Relaxed structures: Ag3SeF2

Films of Ag3SeF2 with (010) faces were cut to different thicknesses. Each has the bulk's composition, and bare surfaces. Indices refer to the conventional cell of the ordered crystal (Immm). The in-plane lattice was held at the bulk's, and all atoms relaxed.

Ag3SeF2 (Immm), relaxed in r2SCAN+SOC (our DFT code):
{"group": "Immm", "cell": {"a": 3.45, "b": 5.234, "c": 11.136}, "sites": [["Ag", "2a", 0, 0, 0], ["Ag", "4i", 0, 0, 0.3225], ["F", "4j", 0, 0.5, 0.316], ["Se", "2d", 0, 0.5, 0]]}

Ag3SeF2 (Immm), relaxed in LDA (CP2K):
{"group": "Immm", "cell": {"a": 3.403, "b": 5.134, "c": 10.803}, "sites": [["Ag", "2a", 0, 0, 0], ["Ag", "4i", 0, 0, 0.32], ["F", "4j", 0, 0.5, 0.3208], ["Se", "2d", 0, 0.5, 0]]}

The (010) surface of Ag3SeF2 (Immm), 5.2 Å film, relaxed in r2SCAN (our DFT code):
12
Lattice="11.1496 0 0 0 3.4426 0 0 0 15.577" pbc="T T F"
Se 0 0 5.961
Ag 1.971 1.721 6.439
Ag 9.179 1.721 6.439
F 3.592 0 6.555
F 7.558 0 6.555
Ag 5.575 1.721 7.042
Ag 0 0 8.535
F 1.983 1.721 9.022
F 9.167 1.721 9.022
Ag 3.604 0 9.138
Ag 7.546 0 9.138
Se 5.575 1.721 9.616

The (010) surface of Ag3SeF2 (Immm), 5.2 Å film, relaxed in PBEsol (our DFT code):
12
Lattice="11.2962 0 0 0 3.3679 0 0 0 15.577" pbc="T T F"
Se 0 0 5.91
Ag 1.942 1.684 6.47
Ag 9.355 1.684 6.47
F 3.577 0 6.564
F 7.719 0 6.564
Ag 5.648 1.684 7.153
Ag 0 0 8.424
F 2.071 1.684 9.013
F 9.225 1.684 9.013
Ag 3.707 0 9.107
Ag 7.59 0 9.107
Se 5.648 1.684 9.667

The (010) surface of Ag3SeF2 (Immm), 5.2 Å film, relaxed in r2SCAN+SOC (our DFT code):
12
Lattice="11.1384 0 0 0 3.4493 0 0 0 15.577" pbc="T T F"
Se 0 0 5.961
Ag 1.968 1.725 6.441
Ag 9.17 1.725 6.441
F 3.586 0 6.556
F 7.553 0 6.556
Ag 5.569 1.725 7.044
Ag 0 0 8.533
F 1.983 1.725 9.021
F 9.155 1.725 9.021
Ag 3.601 0 9.136
Ag 7.537 0 9.136
Se 5.569 1.725 9.616

The (010) surface of Ag3SeF2 (Immm), 5.2 Å film, relaxed in LDA (CP2K):
12
Lattice="10.8104 0 0 0 3.3992 0 0 0 15.577" pbc="T T F"
Se 0 0 5.855
Ag 1.89 1.7 6.468
Ag 8.92 1.7 6.468
F 3.475 0 6.589
F 7.336 0 6.589
Ag 5.405 1.7 7.202
Ag 0 0 8.375
F 1.93 1.7 8.988
F 8.88 1.7 8.988
Ag 3.515 0 9.109
Ag 7.295 0 9.109
Se 5.405 1.7 9.722

The (010) surface of Ag3SeF2 (Immm), 7.7 Å film, relaxed in r2SCAN (our DFT code):
18
Lattice="11.1496 0 0 0 3.4426 0 0 0 18.1539" pbc="T T F"
F 3.661 0 6.322
F 7.488 0 6.322
Se 0 0 6.514
Ag 2.02 1.721 6.501
Ag 5.575 1.721 6.459
Ag 9.13 1.721 6.501
Ag 0 0 9.077
Ag 3.645 0 9.077
Ag 7.505 0 9.077
F 2.187 1.721 9.077
Se 5.575 1.721 9.077
F 8.963 1.721 9.077
Se 0 0 11.64
Ag 2.02 1.721 11.653
Ag 5.575 1.721 11.695
Ag 9.13 1.721 11.653
F 3.661 0 11.832
F 7.488 0 11.832

The (010) surface of Ag3SeF2 (Immm), 7.7 Å film, relaxed in PBEsol (our DFT code):
18
Lattice="11.2962 0 0 0 3.3679 0 0 0 18.1539" pbc="T T F"
F 3.679 0 6.335
F 7.617 0 6.335
Ag 2.015 1.684 6.529
Ag 5.648 1.684 6.521
Ag 9.282 1.684 6.529
Se 0 0 6.562
Ag 0 0 9.077
Ag 3.726 0 9.077
Ag 7.57 0 9.077
F 2.254 1.684 9.077
Se 5.648 1.684 9.077
F 9.042 1.684 9.077
Se 0 0 11.592
Ag 2.015 1.684 11.625
Ag 5.648 1.684 11.633
Ag 9.282 1.684 11.625
F 3.679 0 11.819
F 7.617 0 11.819

The (010) surface of Ag3SeF2 (Immm), 7.7 Å film, relaxed in r2SCAN+SOC (our DFT code):
18
Lattice="11.1384 0 0 0 3.4493 0 0 0 18.1539" pbc="T T F"
F 3.655 0 6.322
F 7.483 0 6.322
Se 0 0 6.515
Ag 2.018 1.725 6.503
Ag 5.569 1.725 6.461
Ag 9.121 1.725 6.503
Ag 0 0 9.077
Ag 3.641 0 9.077
Ag 7.497 0 9.077
F 2.186 1.725 9.077
Se 5.569 1.725 9.077
F 8.953 1.725 9.077
Se 0 0 11.639
Ag 2.018 1.725 11.651
Ag 5.569 1.725 11.693
Ag 9.121 1.725 11.651
F 3.655 0 11.832
F 7.483 0 11.832

The (010) surface of Ag3SeF2 (Immm), 7.7 Å film, relaxed in LDA (CP2K):
18
Lattice="10.8104 0 0 0 3.3992 0 0 0 18.1539" pbc="T T F"
F 3.563 0 6.343
F 7.247 0 6.343
Ag 1.974 1.7 6.545
Ag 5.405 1.7 6.528
Ag 8.837 1.7 6.545
Se 0 0 6.556
Ag 0 0 9.077
Ag 3.5 0 9.077
Ag 7.31 0 9.077
F 2.065 1.7 9.077
Se 5.405 1.7 9.077
F 8.745 1.7 9.077
Se 0 0 11.598
Ag 1.974 1.7 11.609
Ag 5.405 1.7 11.626
Ag 8.837 1.7 11.609
F 3.563 0 11.811
F 7.247 0 11.811

The (010) surface of Ag3SeF2 (Immm), 10.3 Å film, relaxed in r2SCAN (our DFT code):
24
Lattice="11.1496 0 0 0 3.4426 0 0 0 20.7309" pbc="T T F"
Se 0 0 6.068
Ag 2.011 1.721 6.42
Ag 9.139 1.721 6.42
F 3.705 0 6.493
F 7.444 0 6.493
Ag 5.575 1.721 6.844
Ag 0 0 8.613
F 2.182 1.721 8.915
F 8.967 1.721 8.915
Ag 3.659 0 9.151
Ag 7.49 0 9.151
Se 5.575 1.721 9.527
Se 0 0 11.204
Ag 1.915 1.721 11.58
Ag 9.234 1.721 11.58
F 3.392 0 11.816
F 7.757 0 11.816
Ag 5.575 1.721 12.118
Ag 0 0 13.887
F 1.87 1.721 14.238
F 9.28 1.721 14.238
Ag 3.564 0 14.311
Ag 7.586 0 14.311
Se 5.575 1.721 14.663

The (010) surface of Ag3SeF2 (Immm), 10.3 Å film, relaxed in PBEsol (our DFT code):
24
Lattice="11.2962 0 0 0 3.3679 0 0 0 20.7309" pbc="T T F"
Se 0 0 5.983
Ag 1.978 1.684 6.498
Ag 9.318 1.684 6.498
F 3.719 0 6.586
F 7.577 0 6.586
Ag 5.648 1.684 7.079
Ag 0 0 8.482
F 2.283 1.684 8.938
F 9.013 1.684 8.938
Ag 3.778 0 9.182
Ag 7.518 0 9.182
Se 5.648 1.684 9.705
Se 0 0 11.026
Ag 1.87 1.684 11.549
Ag 9.426 1.684 11.549
F 3.365 0 11.793
F 7.931 0 11.793
Ag 5.648 1.684 12.249
Ag 0 0 13.652
F 1.929 1.684 14.145
F 9.367 1.684 14.145
Ag 3.67 0 14.233
Ag 7.626 0 14.233
Se 5.648 1.684 14.748

The (010) surface of Ag3SeF2 (Immm), 10.3 Å film, relaxed in r2SCAN+SOC (our DFT code):
24
Lattice="11.1384 0 0 0 3.4493 0 0 0 20.7309" pbc="T T F"
Se 0 0 6.069
Ag 2.008 1.725 6.423
Ag 9.131 1.725 6.423
F 3.7 0 6.495
F 7.438 0 6.495
Ag 5.569 1.725 6.849
Ag 0 0 8.612
F 2.183 1.725 8.917
F 8.955 1.725 8.917
Ag 3.657 0 9.152
Ag 7.482 0 9.152
Se 5.569 1.725 9.529
Se 0 0 11.202
Ag 1.913 1.725 11.579
Ag 9.226 1.725 11.579
F 3.386 0 11.814
F 7.753 0 11.814
Ag 5.569 1.725 12.119
Ag 0 0 13.882
F 1.869 1.725 14.236
F 9.269 1.725 14.236
Ag 3.561 0 14.307
Ag 7.577 0 14.307
Se 5.569 1.725 14.662

The (010) surface of Ag3SeF2 (Immm), 10.3 Å film, relaxed in LDA (CP2K):
24
Lattice="10.8104 0 0 0 3.3992 0 0 0 20.7309" pbc="T T F"
Se 0 0 5.845
Ag 1.895 1.7 6.519
Ag 8.915 1.7 6.519
F 3.585 0 6.683
F 7.226 0 6.683
Ag 5.405 1.7 7.208
Ag 0 0 8.352
F 2.139 1.7 8.92
F 8.672 1.7 8.92
Ag 3.582 0 9.228
Ag 7.228 0 9.228
Se 5.405 1.7 9.835
Se 0 0 10.896
Ag 1.823 1.7 11.503
Ag 8.987 1.7 11.503
F 3.266 0 11.811
F 7.544 0 11.811
Ag 5.405 1.7 12.379
Ag 0 0 13.523
F 1.821 1.7 14.048
F 8.99 1.7 14.048
Ag 3.51 0 14.212
Ag 7.3 0 14.212
Se 5.405 1.7 14.886
